Relaxed structures: VCrIr3Co3

In VCrIr3Co3, every Co atom was replaced by Mn, Fe or Ni. Each began in the structure of VCrIr3Co3, and the atoms and the lattice relaxed within its symmetry.

VCrIr3Co3 (P-6m2), spin-polarized, relaxed in r2SCAN (our DFT code) (doubtful):
{"group": "P-6m2", "cell": {"a": 5.318, "c": 4.152}, "sites": [["Co", "3j", 0.0063, 0.5031, 0], ["Cr", "1d", "1/3", "2/3", 0.5], ["Ir", "3k", 0.338, 0.169, 0.5], ["V", "1a", 0, 0, 0]]}

VCrIr3Co3 (P-6m2), spin-polarized, relaxed in PBEsol (our DFT code):
{"group": "P-6m2", "cell": {"a": 5.236, "c": 4.071}, "sites": [["Co", "3j", 0.0151, 0.5076, 0], ["Cr", "1d", "1/3", "2/3", 0.5], ["Ir", "3k", 0.3395, 0.1698, 0.5], ["V", "1a", 0, 0, 0]]}

VCrIr3Co3 (P-6m2), spin-polarized, relaxed in mBEEF (VASP) (doubtful):
{"group": "P-6m2", "cell": {"a": 5.261, "c": 4.121}, "sites": [["Co", "3j", 0.0028, 0.5014, 0], ["Cr", "1d", "1/3", "2/3", 0.5], ["Ir", "3k", 0.3386, 0.1693, 0.5], ["V", "1a", 0, 0, 0]]}

VCrIr3Fe3 (P-6m2), spin-polarized, relaxed in PBEsol (our DFT code) (doubtful):
{"group": "P-6m2", "cell": {"a": 5.238, "c": 4.099}, "sites": [["Cr", "1d", "1/3", "2/3", 0.5], ["Fe", "3j", 0.0132, 0.5066, 0], ["Ir", "3k", 0.3385, 0.1692, 0.5], ["V", "1a", 0, 0, 0]]}

VCrIr3Ni3 (P-6m2), spin-polarized, relaxed in PBEsol (our DFT code) (doubtful: two programs disagree under PBEsol):
{"group": "P-6m2", "cell": {"a": 5.272, "c": 4.084}, "sites": [["Cr", "1d", "1/3", "2/3", 0.5], ["Ir", "3k", 0.3385, 0.1693, 0.5], ["Ni", "3j", 0.0105, 0.5053, 0], ["V", "1a", 0, 0, 0]]}

VCrIr3Ni3 (P-6m2), spin-polarized, relaxed in mBEEF (VASP):
{"group": "P-6m2", "cell": {"a": 5.26, "c": 4.108}, "sites": [["Cr", "1d", "1/3", "2/3", 0.5], ["Ir", "3k", 0.3381, 0.1691, 0.5], ["Ni", "3j", 0.0006, 0.5003, 0], ["V", "1a", 0, 0, 0]]}
